Magnetic moments of Cs3CrGe2O7 (C2/c)

The starting structure is that of Cs3AlGe2O7 (C2/c), with Al replaced by Cr.

VASP relaxed the atoms and the lattice in PBE+U, with PBE PAW potentials (O, Cr_pv, Ge_d, Cs_sv), a 520 eV cutoff, Gaussian smearing of 0.05 eV, U = 3.7 eV on Cr d and 3×3×4 k-points along the computed cell's own vectors. r2SCAN was run once at that geometry, with no U, from the same starting spins. Its potential for Cr has the 3p shell in the core. The spins are collinear and spin–orbit coupling is left out, so no moment has an orbital part. An atom's moment is the part within a sphere round it, so the atoms' moments needn't add up to the cell's. In a test, such moments on V to Ni lay typically 0.2 to 0.4 μB from measured ordered moments. In a test, a search of spin orders like the one below ended with antiparallel spins for three in four known antiferromagnets, and with parallel ones for seven in eight ferromagnets.

Computing times, on virtual CPUs of a shared server
Method | k-points | Work | Runs | Total CPU time
PBE+U (VASP) | 3×3×4 | 1 cell of 26 atoms, relaxed | 8 | 6.9 h
r2SCAN (VASP) | 3×3×4 | 1 cell of 26 atoms, fixed geometry | 1 | 2.9 h
A total includes any relaxation, mostly from another method's geometry, and further runs for band edges, spin states, other properties or references, whose cells and meshes can differ.

A machine-learned potential finds that the relaxed structure, once disturbed, distorts and gains about 11 meV per atom or more. The PBE+U formation energy is against the pure elements, each relaxed by the same method but with no U on Cr. It includes the fitted corrections of Wang et al. (2021) that the Materials Project uses: −0.687 eV for each O and −1.999 eV for each Cr. In a test on known compounds, such values lay typically 0.05 eV per atom from measured enthalpies, and over 0.18 in one case of ten. It doesn't show whether the crystal is stable against other compounds.

Net spin moment of the 26-atom cell: PBE+U gives 0.00 μB, r2SCAN gives 0.00 μB
Formation energy: PBE+U gives −2.103 eV/atom
Volume: PBE+U gives 21.37 Å³ per atom

In PBE+U the state given has antiparallel spins that cancel, and a gap at the computed k-points. Its spins started with sizes of 4 μB on Cr. The crystal was first relaxed from a start with parallel spins, and one other pattern of signs was then tried at that geometry. That lay 1 meV per atom of Cr below the first state, so it was relaxed in its turn and is the one given. The first had parallel spins, with a net moment of 6.00 μB for this cell. So small a difference leaves the true order open. The relaxation kept the symmetry of the atoms and their starting spins. Any distortions of under 0.02 Å were then averaged out.

The crystal is monoclinic (C2/c). Its 26-atom cell in JSON:
{"lattice_angstrom": [[4.7846, -9.3555, -0.0072], [4.7846, 9.3555, -0.0072], [-4.5314, 0.0, 6.2137]], "species": ["O", "O", "O", "O", "O", "O", "O", "O", "O", "O", "O", "O", "O", "O", "Cr", "Cr", "Ge", "Ge", "Ge", "Ge", "Cs", "Cs", "Cs", "Cs", "Cs", "Cs"], "fractional": [[0.3246, 0.3488, 0.7269], [0.3488, 0.3246, 0.2269], [0.4716, 0.7224, 0.4697], [0.6512, 0.6754, 0.7731], [0.008, 0.7244, 0.4371], [0.5284, 0.2776, 0.5303], [0.7244, 0.008, 0.9371], [0.7224, 0.4716, 0.9697], [0.6509, 0.3491, 0.25], [0.6754, 0.6512, 0.2731], [0.2756, 0.992, 0.0629], [0.3491, 0.6509, 0.75], [0.992, 0.2756, 0.5629], [0.2776, 0.5284, 0.0303], [0.5525, 0.4475, 0.75], [0.4475, 0.5525, 0.25], [0.2278, 0.4418, 0.7608], [0.5582, 0.7722, 0.7392], [0.4418, 0.2278, 0.2608], [0.7722, 0.5582, 0.2392], [0.416, 0.0188, 0.7307], [0.9981, 0.0019, 0.75], [0.0188, 0.416, 0.2307], [0.0019, 0.9981, 0.25], [0.9812, 0.584, 0.7693], [0.584, 0.9812, 0.2693]]}

Spin moments in μB, in the same order of atoms:
PBE+U: −0.02 0.02 0.01 −0.02 0.00 −0.01 0.00 −0.01 −0.01 0.02 0.00 0.01 0.00 0.01 2.91 −2.91 0.01 0.01 −0.01 −0.01 0.00 0.00 0.00 0.00 0.00 0.00
r2SCAN: −0.01 0.01 0.00 −0.01 0.00 0.00 0.00 0.00 −0.01 0.01 0.00 0.01 0.00 0.00 2.82 −2.82 0.01 0.01 −0.01 −0.01 0.00 0.00 0.00 0.00 0.00 0.00